Relaxed structures: Co6Ga5Ge

Films of Co6Ga5Ge with (010) faces were cut to different thicknesses. Each has the bulk's composition, and bare surfaces. Indices refer to the conventional cell of the ordered crystal (Cmmm). The in-plane lattice was held at the bulk's, and all atoms relaxed.

Co6Ga5Ge (Cmmm), spin-polarized, relaxed in PBEsol:
{"group": "Cmmm", "cell": {"a": 4.02, "b": 12.074, "c": 5.691}, "sites": [["Co", "4k", 0, 0, 0.2579], ["Co", "8n", 0, 0.3365, 0.2513], ["Ga", "2b", 0, 0.5, 0], ["Ga", "4i", 0, 0.1668, 0], ["Ga", "4j", 0, 0.1703, 0.5], ["Ge", "2c", 0, 0.5, 0.5]]}

The (010) surface of Co6Ga5Ge (Cmmm), 6.0 Å film, spin-polarized, relaxed in PBEsol:
12
Lattice="5.6913 0 0 0 4.0197 0 0 0 17.1125" pbc="T T F"
Ga 2.846 2.01 6.307
Ga 0 2.01 6.431
Co 1.452 0 6.679
Co 4.24 0 6.679
Ga 0 0 8.556
Ge 2.846 0 8.556
Co 1.465 2.01 8.556
Co 4.227 2.01 8.556
Co 1.452 0 10.433
Co 4.24 0 10.433
Ga 0 2.01 10.681
Ga 2.846 2.01 10.805

The (010) surface of Co6Ga5Ge (Cmmm), 6.0 Å film, spin-polarized, relaxed in r2SCAN (doubtful):
12
Lattice="5.7121 0 0 0 4.0363 0 0 0 17.1125" pbc="T T F"
Ga 2.856 2.018 6.348
Ga 0 2.018 6.471
Co 1.449 0 6.631
Co 4.263 0 6.631
Ga 0 0 8.556
Ge 2.856 0 8.556
Co 1.475 2.018 8.556
Co 4.237 2.018 8.556
Co 1.449 0 10.481
Co 4.263 0 10.481
Ga 0 2.018 10.641
Ga 2.856 2.018 10.764

The (010) surface of Co6Ga5Ge (Cmmm), 12.1 Å film, spin-polarized, relaxed in PBEsol:
24
Lattice="5.6913 0 0 0 4.0197 0 0 0 23.1485" pbc="T T F"
Ga 2.846 2.01 6.247
Ga 0 2.01 6.397
Co 1.462 0 6.678
Co 4.23 0 6.678
Ga 0 0 8.539
Ge 2.846 0 8.54
Co 1.461 2.01 8.62
Co 4.23 2.01 8.62
Co 1.429 0 10.55
Co 4.262 0 10.55
Ga 0 2.01 10.566
Ga 2.846 2.01 10.609
Ga 2.846 0 12.54
Ga 0 0 12.582
Co 1.429 2.01 12.598
Co 4.262 2.01 12.598
Co 1.461 0 14.529
Co 4.23 0 14.529
Ga 0 2.01 14.609
Ge 2.846 2.01 14.608
Co 1.462 2.01 16.47
Co 4.23 2.01 16.47
Ga 0 0 16.752
Ga 2.846 0 16.902

The (010) surface of Co6Ga5Ge (Cmmm), 12.1 Å film, spin-polarized, relaxed in r2SCAN (doubtful):
24
Lattice="5.7121 0 0 0 4.0363 0 0 0 23.1485" pbc="T T F"
Ga 2.856 2.018 6.327
Ga 0 2.018 6.458
Co 1.445 0 6.599
Co 4.267 0 6.599
Ga 0 0 8.527
Ge 2.856 0 8.518
Co 1.474 2.018 8.589
Co 4.238 2.018 8.589
Co 1.436 0 10.522
Co 4.276 0 10.522
Ga 0 2.018 10.574
Ga 2.856 2.018 10.619
Ga 2.856 0 12.53
Ga 0 0 12.574
Co 1.436 2.018 12.626
Co 4.276 2.018 12.626
Co 1.474 0 14.559
Co 4.238 0 14.559
Ga 0 2.018 14.621
Ge 2.856 2.018 14.631
Co 1.445 2.018 16.549
Co 4.267 2.018 16.549
Ga 0 0 16.691
Ga 2.856 0 16.822

The (010) surface of Co6Ga5Ge (Cmmm), 18.1 Å film, spin-polarized, relaxed in PBEsol:
36
Lattice="5.6913 0 0 0 4.0197 0 0 0 29.1845" pbc="T T F"
Ga 2.846 2.01 6.253
Ga 0 2.01 6.396
Co 1.459 0 6.678
Co 4.232 0 6.678
Ga 0 0 8.541
Ge 2.846 0 8.54
Co 1.462 2.01 8.62
Co 4.23 2.01 8.62
Co 1.43 0 10.548
Co 4.261 0 10.548
Ga 0 2.01 10.569
Ga 2.846 2.01 10.613
Ga 2.846 0 12.541
Ga 0 0 12.581
Co 1.429 2.01 12.614
Co 4.262 2.01 12.614
Co 1.467 0 14.592
Co 4.225 0 14.592
Ga 0 2.01 14.592
Ge 2.846 2.01 14.592
Ga 0 0 16.604
Ga 2.846 0 16.644
Co 1.429 2.01 16.571
Co 4.262 2.01 16.571
Co 1.43 0 18.637
Co 4.261 0 18.637
Ga 0 2.01 18.616
Ga 2.846 2.01 18.572
Ga 0 0 20.643
Ge 2.846 0 20.645
Co 1.462 2.01 20.564
Co 4.23 2.01 20.564
Co 1.459 0 22.506
Co 4.232 0 22.506
Ga 0 2.01 22.788
Ga 2.846 2.01 22.932

The (010) surface of Co6Ga5Ge (Cmmm), 18.1 Å film, spin-polarized, relaxed in r2SCAN (doubtful):
36
Lattice="5.7121 0 0 0 4.0363 0 0 0 29.1845" pbc="T T F"
Ga 2.856 2.018 6.314
Ga 0 2.018 6.443
Co 1.446 0 6.585
Co 4.267 0 6.585
Ga 0 0 8.513
Ge 2.856 0 8.504
Co 1.473 2.018 8.576
Co 4.239 2.018 8.576
Co 1.437 0 10.508
Co 4.275 0 10.508
Ga 0 2.018 10.558
Ga 2.856 2.018 10.603
Ga 2.856 0 12.524
Ga 0 0 12.567
Co 1.436 2.018 12.606
Co 4.276 2.018 12.606
Co 1.471 0 14.592
Co 4.241 0 14.592
Ga 0 2.018 14.592
Ge 2.856 2.018 14.592
Ga 0 0 16.618
Co 1.436 2.018 16.579
Co 4.276 2.018 16.579
Ga 2.856 0 16.661
Ga 0 2.018 18.627
Ga 2.856 2.018 18.582
Co 1.437 0 18.677
Co 4.275 0 18.677
Co 1.473 2.018 20.609
Co 4.239 2.018 20.609
Ga 0 0 20.671
Ge 2.856 0 20.681
Co 1.446 0 22.599
Co 4.267 0 22.599
Ga 0 2.018 22.741
Ga 2.856 2.018 22.871
